Crystal record: NbTa2C2Si (P-3m1)

NbTa2C2Si was modelled from ZrTa2C2Si (P-3m1; itself made from TaC by substitution) by replacing Zr by Nb.

Method
Structure relaxed by PBEsol in the program VASP. Relaxed separately: the machine-learned potential MACE-MPA-0.

Computing times, on virtual CPUs of a shared server
Method | k-points | Work | Runs | Total CPU time
PBEsol (VASP) | 14×14×4 | 5 cells of 6 atoms, relaxed | 32 | 27 min
MACE-MPA-0 | n/a | 5 cells of 6 atoms, relaxed, some with phonons and elastic constants | 126 | 1 min
This crystal was computed as one of a series. A total includes any relaxation, mostly from another method's geometry, and further runs for band edges, spin states, other properties or references, whose cells and meshes can differ.

A machine-learned potential finds that this structure, once disturbed, distorts and gains at least 25 meV per atom. The density of states is a broadened average over interpolated bands, and can be 20% or more from the value at the Fermi level itself. The formation energy's elemental references include diamond-cubic C.

Properties
Method | Formation energy (eV/atom) | Volume per atom (Å³) | Bulk modulus (GPa) | Density of states at E_F (states/eV per atom)
PBEsol | −0.517 | 12.88 | n/a | 0.50
MACE-MPA-0 | −0.452 | 13.28 | 179 | n/a

It has no band gap in PBEsol, and the states at the Fermi level are mainly Ta d.

Stability
At 0 K, MACE-MPA-0 finds it unstable, with imaginary vibration in a supercell of 24 atoms (down to 182i cm⁻¹).

Structure
The crystal is trigonal (P-3m1). Its primitive cell in extended XYZ format, in Å:
6
Lattice="3.0986 0 0 -1.5493 2.6835 0 0 0 9.2908" pbc="T T T"
C 1.549 0.894 1.326
C 0 1.789 7.965
Si 0 0 4.645
Nb 0 0 0
Ta 1.549 0.894 6.776
Ta 0 1.789 2.515